Relaxed structures: MgBrI

Sheets with different numbers of (0001) layers were taken from layered MgBrI, stacked as in the bulk. Each sheet stands free in vacuum, and its atoms and in-plane lattice relaxed.

A sheet of MgBrI (P3m1), 1 layer, relaxed in PBE+D3(BJ) (GPAW):
3
Lattice="3.9896 0 0 -1.9948 3.4551 0 0 0 16.1757" pbc="T T F"
I 1.995 1.152 6.493
Mg 0 0 8.231
Br 0 2.303 9.682

A sheet of MgBrI (P3m1), 2 layers, relaxed in PBE+D3(BJ) (GPAW):
6
Lattice="3.9874 0 0 -1.9937 3.4531 0 0 0 22.7048" pbc="T T F"
I 1.994 1.151 6.479
Mg 0 0 8.217
Br 0 2.302 9.662
I 1.994 1.151 13.04
Mg 0 0 14.776
Br 0 2.302 16.227

A sheet of MgBrI (P3m1), 3 layers, relaxed in PBE+D3(BJ) (GPAW):
9
Lattice="3.9874 0 0 -1.9937 3.4531 0 0 0 29.234" pbc="T T F"
I 1.994 1.151 6.483
Mg 0 0 8.221
Br 0 2.302 9.665
I 1.994 1.151 13.028
Mg 0 0 14.761
Br 0 2.302 16.203
I 1.994 1.151 19.567
Mg 0 0 21.302
Br 0 2.302 22.752
